Relaxed structures: CuAlSe2

In CuAlSe2, one Cu atom in 10 was replaced by As, In or Sn. All runs used one cell of 40 atoms, in which the atoms and the lattice relaxed.

CuAlSe2 (I-42d), relaxed in PBEsol0+SOC:
{"group": "I-42d", "cell": {"a": 5.566, "c": 10.965}, "sites": [["Al", "4b", 0, 0, 0.5], ["Cu", "4a", 0, 0, 0], ["Se", "8d", 0.2467, 0.25, 0.625]]}

In substituting for Cu in CuAlSe2 (I-42d), 1 in 10, relaxed in r2SCAN:
{"group": "I-4", "cell": {"a": 12.697, "c": 11.098}, "sites": [["Al", "2a", 0, 0, 0], ["Al", "2d", 0, 0.5, 0.75], ["Al", "8g", 0.0969, 0.3069, 0.5007], ["Al", "8g", 0.1005, 0.7927, 0.2436], ["Cu", "2c", 0, 0.5, 0.25], ["Cu", "8g", 0.0986, 0.7934, 0.7604], ["Cu", "8g", 0.105, 0.2971, 0.9972], ["In", "2b", 0, 0, 0.5], ["Se", "8g", 0.0445, 0.6486, 0.1179], ["Se", "8g", 0.0508, 0.6495, 0.628], ["Se", "8g", 0.0534, 0.1466, 0.8746], ["Se", "8g", 0.0601, 0.1794, 0.3492], ["Se", "8g", 0.2435, 0.247, 0.6215]]}

In substituting for Cu in CuAlSe2 (I-42d), 1 in 10, relaxed in PBEsol:
{"group": "I-4", "cell": {"a": 12.589, "c": 11.102}, "sites": [["Al", "2a", 0, 0, 0], ["Al", "2d", 0, 0.5, 0.75], ["Al", "8g", 0.0965, 0.307, 0.5007], ["Al", "8g", 0.1016, 0.7925, 0.2432], ["Cu", "2c", 0, 0.5, 0.25], ["Cu", "8g", 0.0982, 0.7932, 0.7603], ["Cu", "8g", 0.1048, 0.2973, 0.9976], ["In", "2b", 0, 0, 0.5], ["Se", "8g", 0.0424, 0.6472, 0.1185], ["Se", "8g", 0.0524, 0.149, 0.8751], ["Se", "8g", 0.0533, 0.6505, 0.628], ["Se", "8g", 0.0608, 0.1771, 0.349], ["Se", "8g", 0.2457, 0.2487, 0.6213]]}

In substituting for Cu in CuAlSe2 (I-42d), 1 in 10, relaxed in HSE06:
{"group": "I-4", "cell": {"a": 12.807, "c": 11.075}, "sites": [["Al", "2a", 0, 0, 0], ["Al", "2d", 0, 0.5, 0.75], ["Al", "8g", 0.0972, 0.307, 0.5009], ["Al", "8g", 0.1003, 0.7927, 0.2439], ["Cu", "2c", 0, 0.5, 0.25], ["Cu", "8g", 0.0983, 0.7939, 0.7597], ["Cu", "8g", 0.1051, 0.2967, 0.9974], ["In", "2b", 0, 0, 0.5], ["Se", "8g", 0.0462, 0.6498, 0.1177], ["Se", "8g", 0.049, 0.6484, 0.6278], ["Se", "8g", 0.0544, 0.1445, 0.8744], ["Se", "8g", 0.0591, 0.181, 0.3497], ["Se", "8g", 0.242, 0.2464, 0.6221]]}

In substituting for Cu in CuAlSe2 (I-42d), 1 in 10, relaxed in PBEsol0+SOC:
{"group": "I-4", "cell": {"a": 12.635, "c": 11.003}, "sites": [["Al", "2a", 0, 0, 0], ["Al", "2d", 0, 0.5, 0.75], ["Al", "8g", 0.0967, 0.3071, 0.5009], ["Al", "8g", 0.1007, 0.7925, 0.2435], ["Cu", "2c", 0, 0.5, 0.25], ["Cu", "8g", 0.0981, 0.7937, 0.7603], ["Cu", "8g", 0.1053, 0.2967, 0.9975], ["In", "2b", 0, 0, 0.5], ["Se", "8g", 0.0446, 0.6487, 0.1177], ["Se", "8g", 0.0508, 0.6492, 0.628], ["Se", "8g", 0.0538, 0.1461, 0.8746], ["Se", "8g", 0.0601, 0.1803, 0.3487], ["Se", "8g", 0.243, 0.2471, 0.6217]]}

Sn substituting for Cu in CuAlSe2 (I-42d), 1 in 10, relaxed in r2SCAN:
{"group": "I-4", "cell": {"a": 12.681, "c": 11.106}, "sites": [["Al", "2a", 0, 0, 0], ["Al", "2d", 0, 0.5, 0.75], ["Al", "8g", 0.098, 0.3074, 0.5025], ["Al", "8g", 0.1027, 0.7942, 0.2435], ["Cu", "2c", 0, 0.5, 0.25], ["Cu", "8g", 0.0984, 0.7936, 0.7585], ["Cu", "8g", 0.1032, 0.2972, 0.9979], ["Se", "8g", 0.0457, 0.6488, 0.1201], ["Se", "8g", 0.0512, 0.6489, 0.627], ["Se", "8g", 0.0521, 0.1473, 0.8748], ["Se", "8g", 0.0586, 0.1758, 0.353], ["Se", "8g", 0.2455, 0.248, 0.6218], ["Sn", "2b", 0, 0, 0.5]]}

Sn substituting for Cu in CuAlSe2 (I-42d), 1 in 10, relaxed in PBEsol:
{"group": "I-4", "cell": {"a": 12.581, "c": 11.094}, "sites": [["Al", "2a", 0, 0, 0], ["Al", "2d", 0, 0.5, 0.75], ["Al", "8g", 0.0975, 0.3077, 0.5026], ["Al", "8g", 0.1038, 0.794, 0.2432], ["Cu", "2c", 0, 0.5, 0.25], ["Cu", "8g", 0.0981, 0.7933, 0.7583], ["Cu", "8g", 0.1031, 0.2972, 0.9983], ["Se", "8g", 0.0436, 0.6475, 0.1205], ["Se", "8g", 0.051, 0.1496, 0.8751], ["Se", "8g", 0.0538, 0.6497, 0.6268], ["Se", "8g", 0.0596, 0.1747, 0.352], ["Se", "8g", 0.2475, 0.2497, 0.6215], ["Sn", "2b", 0, 0, 0.5]]}

Sn substituting for Cu in CuAlSe2 (I-42d), 1 in 10, relaxed in HSE06:
{"group": "I-4", "cell": {"a": 12.836, "c": 11.008}, "sites": [["Al", "2a", 0, 0, 0], ["Al", "2d", 0, 0.5, 0.75], ["Al", "8g", 0.0994, 0.3097, 0.5035], ["Al", "8g", 0.1016, 0.7946, 0.2455], ["Cu", "2c", 0, 0.5, 0.25], ["Cu", "8g", 0.0976, 0.7955, 0.7556], ["Cu", "8g", 0.1041, 0.2957, 0.9976], ["Se", "8g", 0.046, 0.6511, 0.1204], ["Se", "8g", 0.0492, 0.6474, 0.6267], ["Se", "8g", 0.0532, 0.1445, 0.8733], ["Se", "8g", 0.0574, 0.1784, 0.3576], ["Se", "8g", 0.2442, 0.2484, 0.6235], ["Sn", "2b", 0, 0, 0.5]]}
